Computed properties of In6S2Se3Te4 (Cm)

This crystal was derived from Sb6S2Se3Te4 (Cm; itself made from Sb2Te3 by substitution) by replacing Sb by In.

We optimised the atoms and lattice with plane-wave PBE+D3(BJ) in GPAW, keeping the symmetry. We then ran LDA (VASP) on the result. For comparison we relaxed it with the machine-learned potential PET-OMat-S+D3(BJ).

Computing times, on virtual CPUs of a shared server
Method | k-points | One run
PBE+D3(BJ) (GPAW) | 6×3×6 | 5.2 min on 8 CPUs
LDA (VASP) | 6×3×6 | not given
PET-OMat-S+D3(BJ) | n/a | under 1 s on 1 CPU
One run is the wall time to compute the 15-atom cell from scratch, at fixed geometry with those k-points, plus any analysis of its bands, orbitals and charges, which differs between methods.

An atom moved by 1.4 Å as the cell relaxed, so its bonds may not be those that it was built with. The cell's proportions changed by 27% as it relaxed. Spin-orbit coupling is left out of the properties listed below, though the crystal holds Te. The formation energy's elemental references include the S8 molecule.

Method | Band gap (eV) | Formation energy (eV/atom) | Volume per atom (Å³) | Bulk modulus (GPa)
PBE+D3(BJ) | 0.18 | −0.406 | 29.03 | n/a
PET-OMat-S+D3(BJ) | n/a | −0.413 | 29.41 | 32
LDA | 0.02 | n/a | n/a | n/a

At 0 K, PET-OMat-S+D3(BJ) finds no imaginary vibration in a supercell of 60 atoms.

data_In6S2Se3Te4
_symmetry_space_group_name_H-M 'Cm'
_symmetry_Int_Tables_number 8
_cell_length_a 21.346
_cell_length_b 4.188
_cell_length_c 10.736
_cell_angle_alpha 90
_cell_angle_beta 114.84
_cell_angle_gamma 90
loop_
_atom_site_label
_atom_site_fract_x
_atom_site_fract_y
_atom_site_fract_z
S1 0.0413 0 0.9695
S2 0.7027 0 0.954
Se1 0.2267 0 0.3267
Se2 0.0811 0 0.6687
Se3 0.8878 0 0.3558
In1 0.2175 0 0.7848
In2 0.0893 0 0.2195
In3 0.8979 0 0.8055
In4 0.7525 0 0.2042
In5 0.5669 0 0.8208
In6 0.4264 0 0.2537
Te1 0.7479 0 0.6351
Te2 0.5714 0 0.3788
Te3 0.4215 0 0.6501
Te4 0.3691 0 0.9728